Relaxed structures: Ta5Ti2Ru7

Biaxial strain was applied to Ta5Ti2Ru7 in the (001) plane. Positive strain is tensile. The atoms and the rest of the lattice relaxed, so that the only stress is the imposed one.

Ta5Ti2Ru7 (P4/mmm), relaxed in PBEsol (VASP):
{"group": "P4/mmm", "cell": {"a": 3.044, "c": 22.815}, "sites": [["Ru", "1b", 0, 0, 0.5], ["Ru", "2g", 0, 0, 0.0793], ["Ru", "2g", 0, 0, 0.2203], ["Ru", "2g", 0, 0, 0.3538], ["Ta", "1c", 0.5, 0.5, 0], ["Ta", "2h", 0.5, 0.5, 0.1481], ["Ta", "2h", 0.5, 0.5, 0.4264], ["Ti", "2h", 0.5, 0.5, 0.2875]]}

Ta5Ti2Ru7 (P4/mmm), -0.75% biaxial strain in the (001) plane, relaxed in PBEsol (VASP):
{"group": "P4/mmm", "cell": {"a": 3.021, "c": 23.024}, "sites": [["Ru", "1b", 0, 0, 0.5], ["Ru", "2g", 0, 0, 0.079], ["Ru", "2g", 0, 0, 0.2203], ["Ru", "2g", 0, 0, 0.3531], ["Ta", "1c", 0.5, 0.5, 0], ["Ta", "2h", 0.5, 0.5, 0.1481], ["Ta", "2h", 0.5, 0.5, 0.4261], ["Ti", "2h", 0.5, 0.5, 0.2872]]}

Ta5Ti2Ru7 (P4/mmm), +0.75% biaxial strain in the (001) plane, relaxed in PBEsol (VASP):
{"group": "P4/mmm", "cell": {"a": 3.067, "c": 22.579}, "sites": [["Ru", "1b", 0, 0, 0.5], ["Ru", "2g", 0, 0, 0.0796], ["Ru", "2g", 0, 0, 0.2205], ["Ru", "2g", 0, 0, 0.3547], ["Ta", "1c", 0.5, 0.5, 0], ["Ta", "2h", 0.5, 0.5, 0.1482], ["Ta", "2h", 0.5, 0.5, 0.4267], ["Ti", "2h", 0.5, 0.5, 0.2879]]}

Ta5Ti2Ru7 (P4/mmm), +1.5% biaxial strain in the (001) plane, relaxed in PBEsol (VASP):
{"group": "P4/mmm", "cell": {"a": 3.09, "c": 22.348}, "sites": [["Ru", "1b", 0, 0, 0.5], ["Ru", "2g", 0, 0, 0.0795], ["Ru", "2g", 0, 0, 0.2205], ["Ru", "2g", 0, 0, 0.3555], ["Ta", "1c", 0.5, 0.5, 0], ["Ta", "2h", 0.5, 0.5, 0.1481], ["Ta", "2h", 0.5, 0.5, 0.427], ["Ti", "2h", 0.5, 0.5, 0.2881]]}

Ta5Ti2Ru7 (P4/mmm), +1.5% biaxial strain in the (001) plane, other dimensions held, relaxed in PBEsol (VASP):
{"group": "P4/mmm", "cell": {"a": 3.09, "c": 22.815}, "sites": [["Ru", "1b", 0, 0, 0.5], ["Ru", "2g", 0, 0, 0.0805], ["Ru", "2g", 0, 0, 0.2204], ["Ru", "2g", 0, 0, 0.3551], ["Ta", "1c", 0.5, 0.5, 0], ["Ta", "2h", 0.5, 0.5, 0.1484], ["Ta", "2h", 0.5, 0.5, 0.4267], ["Ti", "2h", 0.5, 0.5, 0.288]]}
